Relaxed structures: YCuO3

In YCuO3, one Y atom in 8 was replaced by Ca, Ba or Hf. All runs used one cell of 40 atoms, in which the atoms and the lattice relaxed.

YCuO3 (Pnma), relaxed in r2SCAN:
{"group": "Pnma", "cell": {"a": 6.219, "b": 6.959, "c": 5.199}, "sites": [["Cu", "4a", 0, 0, 0], ["O", "4c", 0.0445, 0.75, 0.1192], ["O", "8d", 0.1551, 0.5495, 0.7074], ["Y", "4c", 0.1039, 0.25, 0.4756]]}

Ca substituting for Y in YCuO3 (Pnma), 1 in 8, relaxed in r2SCAN:
40
Lattice="-5.6404 0 -5.2048 5.6461 0 -5.2132 0.0028 -7.3291 -5.209" pbc="T T T"
Cu 0.009 -7.321 -15.617
O -1.093 -7.006 -14.11
Ca 0.427 -5.497 -13.107
Cu 2.805 -7.327 -13.027
O -0.153 -5.497 -10.869
Cu 0.013 -3.665 -10.413
Y -2.366 -5.497 -10.298
Y 3.275 -5.497 -10.334
O 0.162 -1.83 -9.895
O -3.84 -7.023 -9.4
O 1.764 -6.97 -9.353
O -3.84 -3.971 -9.4
O 1.764 -4.024 -9.353
O -1.057 -6.986 -8.867
O -1.057 -4.007 -8.867
O 4.547 -3.988 -8.905
O -2.667 -1.83 -8.321
O 2.976 -1.835 -8.326
Y 0.447 -5.497 -7.919
Cu 2.834 -7.322 -7.82
Cu -2.842 -3.667 -7.814
Cu 2.834 -3.672 -7.82
Y -0.445 -1.827 -7.709
O -2.935 -5.497 -7.313
O 2.664 -5.497 -7.292
O 1.056 -3.323 -6.762
O -4.555 -3.265 -6.722
O 1.088 -0.4 -6.726
O -1.766 -3.312 -6.276
O 3.901 -3.308 -6.281
O -1.742 -0.357 -6.276
O 3.877 -0.352 -6.28
O -0.157 -5.497 -5.726
Y -3.265 -1.819 -5.309
Y 2.378 -1.845 -5.313
Cu 0.004 -3.672 -5.199
Cu 0.01 0 -5.204
O 0.159 -1.834 -4.686
Y -0.448 -1.838 -2.5
O 1.053 -0.342 -1.553

Ca substituting for Y in YCuO3 (Pnma), 1 in 8, relaxed in PBEsol:
40
Lattice="-5.5762 0 -5.1908 5.5773 0 -5.1943 0.0006 -7.3304 -5.1925" pbc="T T T"
O -1.113 -6.997 -14.05
Ca 0.401 -5.498 -13.062
Cu 2.77 -7.327 -12.985
O -0.171 -5.498 -10.838
Cu -5.571 -7.323 -10.375
Cu 0.007 -3.665 -10.38
Y -2.362 -5.498 -10.266
Y 3.222 -5.498 -10.293
O 0.162 -1.831 -9.858
O -3.826 -7.026 -9.393
O -3.826 -3.97 -9.393
O 1.704 -6.965 -9.341
O 1.704 -4.031 -9.341
O 4.463 -3.998 -8.859
O -1.087 -6.982 -8.821
O -1.087 -4.014 -8.821
O -2.631 -1.829 -8.301
O 2.946 -1.836 -8.303
Y 0.42 -5.498 -7.9
Cu 2.791 -7.324 -7.793
Cu -2.807 -3.668 -7.791
Cu 2.791 -3.671 -7.793
Y -0.43 -1.826 -7.681
O -2.915 -5.498 -7.278
O 2.617 -5.498 -7.262
O 1.073 -3.317 -6.761
O -4.471 -3.253 -6.717
O 1.106 -0.412 -6.719
O -1.71 -3.308 -6.239
O 3.885 -3.301 -6.244
O -1.692 -0.364 -6.242
O 3.866 -0.358 -6.24
O -0.16 -5.498 -5.716
Y -3.213 -1.819 -5.296
Y 2.363 -1.846 -5.298
Cu 0.005 -3.673 -5.185
Cu 0.006 0 -5.187
O 0.162 -1.834 -4.666
Y -0.43 -1.839 -2.489
O 1.072 -0.348 -1.568

Ba substituting for Y in YCuO3 (Pnma), 1 in 8, spin-polarized, relaxed in r2SCAN:
40
Lattice="-6.3328 0 -5.3144 6.2857 0 -5.258 -0.0235 -6.9918 -5.2862" pbc="T T T"
O -1.301 -6.732 -14.466
Ba 0.526 -5.244 -13.377
O 0.913 -3.005 -11.993
O -0.225 -5.244 -10.95
Y -2.467 -5.244 -10.519
Y 3.666 -5.244 -10.492
Cu 0.013 -3.448 -10.453
O 0.259 -1.682 -9.87
O -3.955 -6.679 -9.582
O -3.955 -3.809 -9.582
O 2.1 -6.66 -9.441
O 2.1 -3.828 -9.441
O -0.969 -6.69 -8.957
O -0.969 -3.798 -8.957
O 3.399 -1.753 -8.56
O -2.911 -1.743 -8.588
Cu 3.13 -6.981 -7.955
Y 0.616 -5.244 -8.018
Cu -3.117 -3.495 -7.998
Cu 3.13 -3.507 -7.955
Y -0.725 -1.751 -7.775
O -3.247 -5.244 -7.385
O 2.832 -5.244 -7.309
O 0.909 -3.172 -6.782
O 0.936 -0.491 -6.707
O -2.169 -0.32 -6.474
O 4.141 -3.176 -6.446
O -2.252 -3.108 -6.425
O 4.057 -0.388 -6.397
O -0.399 -5.244 -5.925
Y 2.486 -1.802 -5.408
Y -3.823 -1.694 -5.436
Cu -0.149 -3.477 -5.316
Cu 6.16 -0.019 -5.288
Cu 0.036 -0.048 -5.167
O 0.283 -1.814 -4.583
O -1.254 -3.755 -3.894
Cu -3.093 -0.001 -2.712
Y -0.701 -1.745 -2.489
O 0.933 -0.324 -1.496

Ba substituting for Y in YCuO3 (Pnma), 1 in 8, spin-polarized, relaxed in PBEsol:
40
Lattice="-6.2773 0 -5.2839 6.2325 0 -5.2302 -0.0224 -6.9667 -5.257" pbc="T T T"
O -1.301 -6.712 -14.373
Ba 0.517 -5.225 -13.311
O 0.929 -2.991 -11.941
O -0.228 -5.225 -10.908
Y -2.445 -5.225 -10.445
Y 3.635 -5.225 -10.419
Cu 0.019 -3.438 -10.4
O 0.268 -1.677 -9.809
O -3.94 -6.655 -9.535
O -3.94 -3.795 -9.535
O 2.065 -6.635 -9.397
O 2.065 -3.815 -9.397
O 4.976 -3.738 -9.089
O -0.98 -6.659 -8.907
O -0.98 -3.791 -8.907
O -2.874 -1.739 -8.551
O 3.381 -1.744 -8.524
Y 0.608 -5.225 -7.979
Cu -3.094 -3.484 -7.95
Cu 3.104 -6.956 -7.909
Cu 3.104 -3.494 -7.909
Y -0.71 -1.747 -7.726
O -3.235 -5.225 -7.324
O 2.803 -5.225 -7.254
O 0.922 -3.163 -6.758
O 0.951 -0.493 -6.684
O 4.123 -3.162 -6.398
O -2.214 -3.098 -6.379
O 4.041 -0.386 -6.353
O -2.132 -0.321 -6.424
O -0.402 -5.225 -5.901
Y 2.467 -1.798 -5.39
Y -3.787 -1.686 -5.416
Cu -0.148 -3.462 -5.289
Cu 6.107 -0.021 -5.263
Cu 0.042 -0.046 -5.143
O 0.291 -1.806 -4.552
Cu -3.072 0 -2.693
Y -0.688 -1.736 -2.469
O 0.945 -0.321 -1.501

Hf substituting for Y in YCuO3 (Pnma), 1 in 8, spin-polarized, relaxed in r2SCAN:
40
Lattice="-6.1853 0 -5.182 6.1481 0 -5.1376 -0.0186 -6.9738 -5.1598" pbc="T T T"
O -0.856 -6.541 -13.886
Hf 0.631 -5.23 -13.017
Cu 3.023 -6.965 -12.857
O -0.308 -5.23 -11.073
Cu -0.064 -6.962 -10.371
Cu -0.064 -3.498 -10.372
Cu -6.153 -6.958 -10.341
Y -2.5 -5.23 -10.206
Y 3.719 -5.23 -10.156
O 0.213 -1.755 -9.735
O 2.102 -6.623 -9.259
O 2.102 -3.838 -9.259
O -4.173 -6.563 -9.192
O -4.173 -3.898 -9.192
O -1.016 -6.609 -8.834
O -1.016 -3.851 -8.834
O 5.33 -3.919 -8.704
O -2.842 -1.744 -8.362
O 3.324 -1.743 -8.34
Y 0.607 -5.23 -7.902
Cu -3.125 -3.496 -7.72
Cu 3.031 -3.479 -7.711
Cu -3.135 -0.008 -7.733
Y -0.664 -1.745 -7.624
O -3.488 -5.23 -7.091
O 2.777 -5.23 -7.111
O -5.23 -3.211 -6.759
O 0.95 -3.111 -6.694
O 0.936 -0.276 -6.737
O -2.124 -3.156 -6.211
O 3.99 -3.134 -6.179
O -2.176 -0.353 -6.202
O 4.043 -0.331 -6.189
O -0.264 -5.23 -5.802
Y -3.74 -1.774 -5.284
Y 2.426 -1.713 -5.262
Cu 0.033 -3.503 -5.159
O 0.231 -1.732 -4.575
Y -0.646 -1.742 -2.464
O 0.969 -0.376 -1.534

Hf substituting for Y in YCuO3 (Pnma), 1 in 8, spin-polarized, relaxed in PBEsol:
40
Lattice="-6.1436 0 -5.1541 6.1099 0 -5.1138 -0.0169 -6.949 -5.134" pbc="T T T"
O -0.867 -6.52 -13.81
Hf 0.63 -5.212 -12.963
Cu 3.015 -6.939 -12.797
O -0.311 -5.212 -11.027
Cu -6.112 -6.934 -10.288
Cu -0.063 -6.938 -10.318
Cu -0.063 -3.485 -10.318
Y -2.479 -5.212 -10.147
Y 3.698 -5.212 -10.094
O 0.222 -1.748 -9.674
O 2.073 -6.599 -9.223
O -4.156 -6.538 -9.154
O -4.156 -3.885 -9.154
O 2.073 -3.824 -9.223
O -1.023 -6.587 -8.777
O -1.023 -3.836 -8.777
O 5.276 -3.904 -8.656
O -2.813 -1.739 -8.331
O 3.313 -1.736 -8.311
Y 0.605 -5.212 -7.873
Cu -3.095 -3.484 -7.683
Cu 3.011 -3.465 -7.672
Cu -3.116 -0.01 -7.693
Y -0.656 -1.736 -7.576
O 2.752 -5.212 -7.065
O -3.462 -5.212 -7.046
O -5.18 -3.203 -6.731
O 0.964 -3.098 -6.668
O 0.947 -0.272 -6.711
O -2.089 -3.143 -6.169
O -2.144 -0.352 -6.16
O 3.982 -3.122 -6.14
O 4.037 -0.331 -6.149
O -0.27 -5.212 -5.786
Y -3.714 -1.77 -5.267
Y 2.413 -1.705 -5.247
Cu 0.031 -3.489 -5.134
O 0.239 -1.726 -4.54
Y -0.64 -1.739 -2.442
O 0.98 -0.377 -1.534
